Relaxed structures: MgCu2SiS4

Biaxial strain was applied to MgCu2SiS4 in the (001) plane. Positive strain is tensile. Indices refer to the conventional cell of the ordered crystal (I-42m). The atoms and the rest of the lattice relaxed, so that the only stress is the imposed one.

MgCu2SiS4 (I-42m), relaxed in LDA (GPAW):
{"group": "I-42m", "cell": {"a": 5.327, "c": 10.037}, "sites": [["Cu", "4d", 0, 0.5, 0.25], ["Mg", "2a", 0, 0, 0], ["S", "8i", 0.2264, 0.2264, 0.6285], ["Si", "2b", 0, 0, 0.5]]}

MgCu2SiS4 (I-42m), relaxed in r2SCAN+D3(BJ) (our DFT code):
{"group": "I-42m", "cell": {"a": 5.366, "c": 10.154}, "sites": [["Cu", "4d", 0, 0.5, 0.25], ["Mg", "2a", 0, 0, 0], ["S", "8i", 0.2254, 0.2254, 0.6261], ["Si", "2b", 0, 0, 0.5]]}

MgCu2SiS4 (I-42m), relaxed in mBEEF (VASP):
{"group": "I-42m", "cell": {"a": 5.39, "c": 10.295}, "sites": [["Cu", "4d", 0, 0.5, 0.25], ["Mg", "2a", 0, 0, 0], ["S", "8i", 0.2244, 0.2244, 0.6239], ["Si", "2b", 0, 0, 0.5]]}

MgCu2SiS4 (I-42m), +0.75% biaxial strain in the (001) plane, relaxed in r2SCAN (our DFT code):
{"group": "I-42m", "cell": {"a": 5.432, "c": 10.128}, "sites": [["Cu", "4d", 0, 0.5, 0.25], ["Mg", "2a", 0, 0, 0], ["S", "8i", 0.2245, 0.2245, 0.626], ["Si", "2b", 0, 0, 0.5]]}

MgCu2SiS4 (I-42m), +0.75% biaxial strain in the (001) plane, relaxed in PBEsol (our DFT code):
{"group": "I-42m", "cell": {"a": 5.415, "c": 10.006}, "sites": [["Cu", "4d", 0, 0.5, 0.25], ["Mg", "2a", 0, 0, 0], ["S", "8i", 0.225, 0.225, 0.6284], ["Si", "2b", 0, 0, 0.5]]}

MgCu2SiS4 (I-42m), +0.75% biaxial strain in the (001) plane, relaxed in LDA (GPAW):
{"group": "I-42m", "cell": {"a": 5.367, "c": 9.933}, "sites": [["Cu", "4d", 0, 0.5, 0.25], ["Mg", "2a", 0, 0, 0], ["S", "8i", 0.2261, 0.2261, 0.6287], ["Si", "2b", 0, 0, 0.5]]}

MgCu2SiS4 (I-42m), +0.75% biaxial strain in the (001) plane, relaxed in r2SCAN+D3(BJ) (our DFT code):
{"group": "I-42m", "cell": {"a": 5.406, "c": 10.051}, "sites": [["Cu", "4d", 0, 0.5, 0.25], ["Mg", "2a", 0, 0, 0], ["S", "8i", 0.225, 0.225, 0.6263], ["Si", "2b", 0, 0, 0.5]]}

MgCu2SiS4 (I-42m), +0.75% biaxial strain in the (001) plane, relaxed in mBEEF (VASP):
{"group": "I-42m", "cell": {"a": 5.431, "c": 10.211}, "sites": [["Cu", "4d", 0, 0.5, 0.25], ["Mg", "2a", 0, 0, 0], ["S", "8i", 0.224, 0.224, 0.6241], ["Si", "2b", 0, 0, 0.5]]}

MgCu2SiS4 (I-42m), +1.5% biaxial strain in the (001) plane, relaxed in r2SCAN (our DFT code):
{"group": "I-42m", "cell": {"a": 5.472, "c": 10.027}, "sites": [["Cu", "4d", 0, 0.5, 0.25], ["Mg", "2a", 0, 0, 0], ["S", "8i", 0.2242, 0.2242, 0.6262], ["Si", "2b", 0, 0, 0.5]]}

MgCu2SiS4 (I-42m), +1.5% biaxial strain in the (001) plane, relaxed in PBEsol (our DFT code):
{"group": "I-42m", "cell": {"a": 5.455, "c": 9.903}, "sites": [["Cu", "4d", 0, 0.5, 0.25], ["Mg", "2a", 0, 0, 0], ["S", "8i", 0.2246, 0.2246, 0.6286], ["Si", "2b", 0, 0, 0.5]]}

MgCu2SiS4 (I-42m), +1.5% biaxial strain in the (001) plane, relaxed in LDA (GPAW):
{"group": "I-42m", "cell": {"a": 5.407, "c": 9.83}, "sites": [["Cu", "4d", 0, 0.5, 0.25], ["Mg", "2a", 0, 0, 0], ["S", "8i", 0.2257, 0.2257, 0.6289], ["Si", "2b", 0, 0, 0.5]]}

MgCu2SiS4 (I-42m), +1.5% biaxial strain in the (001) plane, relaxed in r2SCAN+D3(BJ) (our DFT code):
{"group": "I-42m", "cell": {"a": 5.446, "c": 9.949}, "sites": [["Cu", "4d", 0, 0.5, 0.25], ["Mg", "2a", 0, 0, 0], ["S", "8i", 0.2247, 0.2247, 0.6265], ["Si", "2b", 0, 0, 0.5]]}

MgCu2SiS4 (I-42m), +1.5% biaxial strain in the (001) plane, relaxed in mBEEF (VASP):
{"group": "I-42m", "cell": {"a": 5.471, "c": 10.122}, "sites": [["Cu", "4d", 0, 0.5, 0.25], ["Mg", "2a", 0, 0, 0], ["S", "8i", 0.2236, 0.2236, 0.6242], ["Si", "2b", 0, 0, 0.5]]}

MgCu2SiS4 (I-42m), +2.25% biaxial strain in the (001) plane, relaxed in r2SCAN (our DFT code):
{"group": "I-42m", "cell": {"a": 5.513, "c": 9.927}, "sites": [["Cu", "4d", 0, 0.5, 0.25], ["Mg", "2a", 0, 0, 0], ["S", "8i", 0.2238, 0.2238, 0.6265], ["Si", "2b", 0, 0, 0.5]]}

MgCu2SiS4 (I-42m), +2.25% biaxial strain in the (001) plane, relaxed in PBEsol (our DFT code):
{"group": "I-42m", "cell": {"a": 5.496, "c": 9.799}, "sites": [["Cu", "4d", 0, 0.5, 0.25], ["Mg", "2a", 0, 0, 0], ["S", "8i", 0.2243, 0.2243, 0.6289], ["Si", "2b", 0, 0, 0.5]]}

MgCu2SiS4 (I-42m), +2.25% biaxial strain in the (001) plane, relaxed in LDA (GPAW):
{"group": "I-42m", "cell": {"a": 5.447, "c": 9.727}, "sites": [["Cu", "4d", 0, 0.5, 0.25], ["Mg", "2a", 0, 0, 0], ["S", "8i", 0.2254, 0.2254, 0.6291], ["Si", "2b", 0, 0, 0.5]]}

MgCu2SiS4 (I-42m), +2.25% biaxial strain in the (001) plane, relaxed in r2SCAN+D3(BJ) (our DFT code):
{"group": "I-42m", "cell": {"a": 5.486, "c": 9.846}, "sites": [["Cu", "4d", 0, 0.5, 0.25], ["Mg", "2a", 0, 0, 0], ["S", "8i", 0.2243, 0.2243, 0.6267], ["Si", "2b", 0, 0, 0.5]]}

MgCu2SiS4 (I-42m), +2.25% biaxial strain in the (001) plane, relaxed in mBEEF (VASP):
{"group": "I-42m", "cell": {"a": 5.511, "c": 10.007}, "sites": [["Cu", "4d", 0, 0.5, 0.25], ["Mg", "2a", 0, 0, 0], ["S", "8i", 0.2232, 0.2232, 0.6244], ["Si", "2b", 0, 0, 0.5]]}

MgCu2SiS4 (I-42m), +2.25% biaxial strain in the (001) plane, other dimensions held, relaxed in r2SCAN (our DFT code):
{"group": "I-42m", "cell": {"a": 5.513, "c": 10.229}, "sites": [["Cu", "4d", 0, 0.5, 0.25], ["Mg", "2a", 0, 0, 0], ["S", "8i", 0.2233, 0.2233, 0.6255], ["Si", "2b", 0, 0, 0.5]]}

MgCu2SiS4 (I-42m), +2.25% biaxial strain in the (001) plane, other dimensions held, relaxed in PBEsol (our DFT code):
{"group": "I-42m", "cell": {"a": 5.496, "c": 10.109}, "sites": [["Cu", "4d", 0, 0.5, 0.25], ["Mg", "2a", 0, 0, 0], ["S", "8i", 0.2237, 0.2237, 0.6281], ["Si", "2b", 0, 0, 0.5]]}

MgCu2SiS4 (I-42m), +2.25% biaxial strain in the (001) plane, other dimensions held, relaxed in LDA (GPAW):
{"group": "I-42m", "cell": {"a": 5.447, "c": 10.038}, "sites": [["Cu", "4d", 0, 0.5, 0.25], ["Mg", "2a", 0, 0, 0], ["S", "8i", 0.2248, 0.2248, 0.6285], ["Si", "2b", 0, 0, 0.5]]}

MgCu2SiS4 (I-42m), +2.25% biaxial strain in the (001) plane, other dimensions held, relaxed in r2SCAN+D3(BJ) (our DFT code):
{"group": "I-42m", "cell": {"a": 5.486, "c": 10.154}, "sites": [["Cu", "4d", 0, 0.5, 0.25], ["Mg", "2a", 0, 0, 0], ["S", "8i", 0.2238, 0.2238, 0.6258], ["Si", "2b", 0, 0, 0.5]]}

MgCu2SiS4 (I-42m), +2.25% biaxial strain in the (001) plane, other dimensions held, relaxed in mBEEF (VASP):
{"group": "I-42m", "cell": {"a": 5.511, "c": 10.293}, "sites": [["Cu", "4d", 0, 0.5, 0.25], ["Mg", "2a", 0, 0, 0], ["S", "8i", 0.2228, 0.2228, 0.6234], ["Si", "2b", 0, 0, 0.5]]}
